Relaxed structures: YPO4

In YPO4, every P atom was replaced by V or As. Each began in the structure of YPO4, and the atoms and the lattice relaxed within its symmetry.

YPO4 (I41/amd), relaxed in PW91 (SIESTA):
{"group": "I4_1/amd", "origin": 2, "cell": {"a": 6.939, "c": 6.075}, "sites": [["O", "16h", 0, 0.074, 0.7134], ["P", "4a", 0, 0.25, 0.875], ["Y", "4b", 0, 0.25, 0.375]]}

YVO4 (I41/amd), relaxed in PW91 (SIESTA):
{"group": "I4_1/amd", "origin": 2, "cell": {"a": 7.183, "c": 6.323}, "sites": [["O", "16h", 0, 0.0657, 0.7005], ["V", "4a", 0, 0.25, 0.875], ["Y", "4b", 0, 0.25, 0.375]]}

YAsO4 (I41/amd), relaxed in PW91 (SIESTA):
{"group": "I4_1/amd", "origin": 2, "cell": {"a": 7.152, "c": 6.39}, "sites": [["As", "4a", 0, 0.25, 0.875], ["O", "16h", 0, 0.0681, 0.6948], ["Y", "4b", 0, 0.25, 0.375]]}

YAsO4 (I41/amd), held on the lattice of YPO4, relaxed in PBEsol (Quantum ESPRESSO):
{"group": "I4_1/amd", "origin": 2, "cell": {"a": 6.893, "c": 6.003}, "sites": [["As", "4a", 0, 0.25, 0.875], ["O", "16h", 0, 0.0623, 0.6954], ["Y", "4b", 0, 0.25, 0.375]]}

YAsO4 (I41/amd), held on the lattice of YPO4, relaxed in PBE (VASP):
{"group": "I4_1/amd", "origin": 2, "cell": {"a": 6.962, "c": 6.055}, "sites": [["As", "4a", 0, 0.25, 0.875], ["O", "16h", 0, 0.0636, 0.6968], ["Y", "4b", 0, 0.25, 0.375]]}

YAsO4 (I41/amd), held on the lattice of YPO4, relaxed in PW91 (SIESTA):
{"group": "I4_1/amd", "origin": 2, "cell": {"a": 6.939, "c": 6.075}, "sites": [["As", "4a", 0, 0.25, 0.875], ["O", "16h", 0, 0.063, 0.695], ["Y", "4b", 0, 0.25, 0.375]]}
